Relaxed structures: V3Ir

The amount of Pb in V3Ir was varied, by putting it in place of one Ir atom in cells of 32 and 16 atoms. In each cell the atoms and the lattice relaxed.

V3Ir (Pm-3n), relaxed in vdW-DF (SIESTA):
{"group": "Pm-3n", "cell": {"a": 4.829}, "sites": [["Ir", "2a", 0, 0, 0], ["V", "6c", 0, 0.5, 0.25]]}

Pb substituting for Ir in V3Ir (Pm-3n), 12.5% Pb, relaxed in r2SCAN (our DFT code):
{"group": "Im-3", "cell": {"a": 9.572}, "sites": [["Ir", "6b", 0, 0, 0.5], ["Ir", "8c", 0.25, 0.25, 0.25], ["Pb", "2a", 0, 0, 0], ["V", "24g", 0, 0.2508, 0.3764], ["V", "24g", 0, 0.2583, 0.1293]]}

Pb substituting for Ir in V3Ir (Pm-3n), 12.5% Pb, relaxed in PBEsol (our DFT code):
{"group": "Im-3", "cell": {"a": 9.517}, "sites": [["Ir", "6b", 0, 0, 0.5], ["Ir", "8c", 0.25, 0.25, 0.25], ["Pb", "2a", 0, 0, 0], ["V", "24g", 0, 0.2508, 0.3762], ["V", "24g", 0, 0.2585, 0.1294]]}

Pb substituting for Ir in V3Ir (Pm-3n), 12.5% Pb, relaxed in r2SCAN+rVV10 (our DFT code):
{"group": "Im-3", "cell": {"a": 9.547}, "sites": [["Ir", "6b", 0, 0, 0.5], ["Ir", "8c", 0.25, 0.25, 0.25], ["Pb", "2a", 0, 0, 0], ["V", "24g", 0, 0.2508, 0.3764], ["V", "24g", 0, 0.2581, 0.1292]]}

Pb substituting for Ir in V3Ir (Pm-3n), 12.5% Pb, relaxed in HSE06 (our DFT code):
{"group": "Im-3", "cell": {"a": 9.524}, "sites": [["Ir", "6b", 0, 0, 0.5], ["Ir", "8c", 0.25, 0.25, 0.25], ["Pb", "2a", 0, 0, 0], ["V", "24g", 0, 0.251, 0.3768], ["V", "24g", 0, 0.2579, 0.1291]]}

Pb substituting for Ir in V3Ir (Pm-3n), 25% Pb, relaxed in r2SCAN (our DFT code):
{"group": "Fm-3", "cell": {"a": 9.637}, "sites": [["Ir", "4b", 0, 0, 0.5], ["Ir", "8c", 0.25, 0.25, 0.25], ["Pb", "4a", 0, 0, 0], ["V", "48h", 0, 0.1286, 0.2578]]}

Pb substituting for Ir in V3Ir (Pm-3n), 25% Pb, relaxed in PBEsol (our DFT code):
{"group": "Fm-3", "cell": {"a": 9.58}, "sites": [["Ir", "4b", 0, 0, 0.5], ["Ir", "8c", 0.25, 0.25, 0.25], ["Pb", "4a", 0, 0, 0], ["V", "48h", 0, 0.1287, 0.2581]]}

Pb substituting for Ir in V3Ir (Pm-3n), 25% Pb, relaxed in r2SCAN+rVV10 (our DFT code):
{"group": "Fm-3", "cell": {"a": 9.611}, "sites": [["Ir", "4b", 0, 0, 0.5], ["Ir", "8c", 0.25, 0.25, 0.25], ["Pb", "4a", 0, 0, 0], ["V", "48h", 0, 0.1285, 0.2576]]}

Pb substituting for Ir in V3Ir (Pm-3n), 25% Pb, relaxed in HSE06 (our DFT code):
{"group": "Fm-3", "cell": {"a": 9.593}, "sites": [["Ir", "4b", 0, 0, 0.5], ["Ir", "8c", 0.25, 0.25, 0.25], ["Pb", "4a", 0, 0, 0], ["V", "48h", 0, 0.1289, 0.2573]]}

Pb substituting for Ir in V3Ir (Pm-3n), 25% Pb, relaxed in vdW-DF (SIESTA):
{"group": "Fm-3", "cell": {"a": 9.809}, "sites": [["Ir", "4b", 0, 0, 0.5], ["Ir", "8c", 0.25, 0.25, 0.25], ["Pb", "4a", 0, 0, 0], ["V", "48h", 0, 0.1289, 0.2592]]}
